Relaxed structures: CdHgS2

One point defect at a time was put into CdHgS2: S vacancy; Cd-on-Hg antisite; Cu interstitial. The perfect cell has 32 atoms. Its lattice was held, and the atoms relaxed.

A neutral S vacancy in CdHgS2 (I-42d), 32-atom cell, relaxed in r2SCAN:
{"group": "C2", "cell": {"a": 11.795, "b": 11.795, "c": 13.214, "beta": 116.51}, "sites": [["Cd", "4c", 0.0485, 0.4385, 0.8668], ["Cd", "4c", 0.0647, 0.1911, 0.3697], ["Cd", "4c", 0.0701, 0.943, 0.8786], ["Cd", "4c", 0.0834, 0.6679, 0.3514], ["Hg", "4c", 0.1216, 0.9059, 0.5828], ["Hg", "4c", 0.1804, 0.4424, 0.6175], ["Hg", "4c", 0.1834, 0.197, 0.1283], ["Hg", "4c", 0.1969, 0.6849, 0.1259], ["S", "2a", 0, 0.0673, 0], ["S", "2a", 0, 0.5649, 0], ["S", "2b", 0, 0.3089, 0.5], ["S", "4c", 0.1201, 0.061, 0.7436], ["S", "4c", 0.1225, 0.5663, 0.75], ["S", "4c", 0.1248, 0.8211, 0.2441], ["S", "4c", 0.1507, 0.3251, 0.2686], ["S", "4c", 0.2409, 0.319, 0.9948], ["S", "4c", 0.2425, 0.0608, 0.4997]]}

A neutral S vacancy in CdHgS2 (I-42d), 32-atom cell, relaxed in PBEsol:
{"group": "C2", "cell": {"a": 11.689, "b": 11.689, "c": 13.094, "beta": 116.51}, "sites": [["Cd", "4c", 0.048, 0.4379, 0.8663], ["Cd", "4c", 0.0652, 0.1911, 0.3697], ["Cd", "4c", 0.0704, 0.9431, 0.879], ["Cd", "4c", 0.0822, 0.6687, 0.3523], ["Hg", "4c", 0.1226, 0.9094, 0.5838], ["Hg", "4c", 0.1807, 0.4416, 0.6179], ["Hg", "4c", 0.1842, 0.1968, 0.128], ["Hg", "4c", 0.1956, 0.6849, 0.1263], ["S", "2a", 0, 0.0674, 0], ["S", "2a", 0, 0.5644, 0], ["S", "2b", 0, 0.3085, 0.5], ["S", "4c", 0.1202, 0.0609, 0.7435], ["S", "4c", 0.1232, 0.5657, 0.7501], ["S", "4c", 0.1247, 0.8212, 0.2441], ["S", "4c", 0.1511, 0.3247, 0.2686], ["S", "4c", 0.2411, 0.3184, 0.9943], ["S", "4c", 0.2425, 0.0601, 0.5001]]}

A neutral Cd-on-Hg antisite in CdHgS2 (I-42d), 32-atom cell, relaxed in r2SCAN:
{"group": "I-4", "cell": {"a": 8.34, "c": 23.651}, "sites": [["Cd", "2b", 0, 0, 0.5], ["Cd", "4e", 0, 0, 0.2497], ["Cd", "4f", 0, 0.5, 0.0003], ["Cd", "8g", 0.2497, 0.7497, 0.125], ["Hg", "2a", 0, 0, 0], ["Hg", "2c", 0, 0.5, 0.25], ["Hg", "2d", 0, 0.5, 0.75], ["Hg", "8g", 0.2491, 0.2493, 0.6247], ["S", "8g", 0.0011, 0.7515, 0.1873], ["S", "8g", 0.0018, 0.2519, 0.9375], ["S", "8g", 0.0021, 0.752, 0.6876], ["S", "8g", 0.0023, 0.2499, 0.4381]]}

A neutral Cd-on-Hg antisite in CdHgS2 (I-42d), 32-atom cell, relaxed in PBEsol:
{"group": "I-4", "cell": {"a": 8.266, "c": 23.435}, "sites": [["Cd", "2b", 0, 0, 0.5], ["Cd", "4e", 0, 0, 0.2497], ["Cd", "4f", 0, 0.5, 0.0002], ["Cd", "8g", 0.2496, 0.2503, 0.3751], ["Hg", "2a", 0, 0, 0], ["Hg", "2c", 0, 0.5, 0.25], ["Hg", "2d", 0, 0.5, 0.75], ["Hg", "8g", 0.2491, 0.2493, 0.6247], ["S", "8g", 0.001, 0.7513, 0.1872], ["S", "8g", 0.0016, 0.2517, 0.9375], ["S", "8g", 0.0019, 0.7519, 0.6876], ["S", "8g", 0.0021, 0.2499, 0.4381]]}

A neutral Cu interstitial in CdHgS2 (I-42d), 32-atom cell, relaxed in r2SCAN:
33
Lattice="5.8973 5.8973 0 -5.8973 5.8973 0 0 -5.8973 11.8254" pbc="T T T"
Cd -2.839 2.873 0.024
Hg 0.007 5.913 0.019
Hg 0.013 10.622 0.022
S -1.504 7.422 1.439
S 1.505 4.425 1.455
S -1.401 1.502 1.572
S -4.261 4.223 1.674
Cd 3.008 5.805 2.918
Cd -2.968 6.034 2.943
Hg 0 3.12 3.089
Hg -0.029 8.613 3.17
S 1.435 1.495 4.433
S 4.467 4.411 4.422
S -1.548 4.548 4.448
S 1.592 7.234 4.468
Cd 0.005 -0.003 5.893
Hg -2.94 2.974 5.935
Hg 2.937 2.971 5.885
Cd 0.005 5.895 5.932
S 1.503 -1.396 7.385
S -1.537 1.368 7.369
S 4.516 1.571 7.351
S 1.357 4.328 7.38
Cd 0.056 -2.856 8.834
Hg -2.943 -0.23 8.793
Hg 2.885 0.271 8.752
Cd -0.098 2.822 8.805
S -4.439 1.466 10.249
S -1.645 4.334 10.19
S -1.447 -1.506 10.384
S 1.447 1.567 10.392
Cu 0.01 -4.456 11.806
Cd 2.853 -3.005 11.778

A neutral Cu interstitial in CdHgS2 (I-42d), 32-atom cell, relaxed in PBEsol:
33
Lattice="5.8447 5.8447 0 -5.8447 5.8447 0 0 -5.8447 11.7177" pbc="T T T"
Cd -2.821 2.844 0.016
Hg 0.006 5.862 0.01
Hg 0.016 10.581 0.009
S 1.485 4.389 1.443
S -1.484 7.345 1.431
S -1.404 1.488 1.567
S -4.217 4.196 1.65
Cd 2.97 5.744 2.912
Cd -2.93 5.973 2.933
Hg 0.005 3.075 3.047
Hg -0.017 8.572 3.101
S 1.424 1.48 4.397
S 4.427 4.364 4.393
S -1.527 4.488 4.412
S 1.564 7.185 4.422
Cd 0.002 -0.001 5.844
Hg 2.912 2.935 5.842
Hg -2.918 2.937 5.878
Cd 0.003 5.843 5.872
S 1.489 -1.39 7.313
S -1.524 1.362 7.305
S 4.464 1.54 7.29
S 1.355 4.299 7.311
Cd 0.042 -2.832 8.742
Hg -2.921 -0.211 8.725
Hg 2.878 0.223 8.695
Cd -0.076 2.798 8.72
S -4.397 1.465 10.15
S -1.634 4.271 10.093
S -1.435 -1.493 10.288
S 1.441 1.537 10.289
Cu -0.008 -4.368 11.69
Cd 2.829 -2.985 11.692
